Sb2RuFeO6 (Cm)

This crystal was modelled from Bi2RuFeO6 (Cm; itself made from BiFeO3 by substitution) by replacing Bi by Sb.

The geometry is from r2SCAN (VASP, 520 eV cutoff) under symmetry constraints. Values from PBEsol (VASP) and the machine-learned potential MACE-MPA-0 follow a separate relaxation.

Computing times, on virtual CPUs of a shared Intel Xeon server
Method | k-points | One run
r2SCAN (VASP) | 8×8×4 | 4.4 min on 12 CPUs
PBEsol (VASP) | 8×8×4 | 2.5 min on 8 CPUs
LAK (VASP) | 8×8×4 | 6.6 min on 6 CPUs
HSEsol (VASP) | 5×5×2 | 13 min on 16 CPUs
MACE-MPA-0 | n/a | under 1 s on 1 CPU
One run is the wall time to compute the 10-atom cell from scratch, at fixed geometry with those k-points, plus any analysis of its bands, orbitals and charges, which differs between methods.

A machine-learned potential finds that this structure, once disturbed, distorts and gains at least 14 meV per atom. r2SCAN tends to overstate a metal's moments. r2SCAN often misses the gap of magnetic compounds like this one. The density of states is a broadened average over interpolated bands, and can be 20% or more from the value at the Fermi level itself. The spins were started parallel, and another order may lie lower.

Monoclinic, Cm (No. 8), with a = 5.805 Å, b = 5.684 Å, c = 8.106 Å, β = 91.8°
O 4b (0.340, 0.230, 0.443), 2a (0.102, 0, 0.215), 4b (0.336, 0.229, 0.954), 2a (0.104, 0, 0.720)
Fe 2a (0.030, 0, 0.978)
Ru 2a (0.065, 0, 0.471)
Sb 2a (0.449, 0, 0.266), 2a (0.444, 0, 0.782)

Property | r2SCAN | PBEsol | MACE-MPA-0
Formation energy (eV/atom) | −1.244 | −1.085 | n/a
Spin moment per atom (μB) | 0.60 | 0.45 | n/a
Volume per atom (Å³) | 13.37 | 12.91 | 14.56
Bulk modulus (GPa) | n/a | n/a | 72
Density of states at E_F (states/eV per atom) | 0.25 | 0.66 | n/a

It has no band gap in r2SCAN, and the states at the Fermi level are mainly Ru d and Fe d.

At 0 K, MACE-MPA-0 finds it unstable, with imaginary vibration in a supercell of 40 atoms (down to 112i cm⁻¹).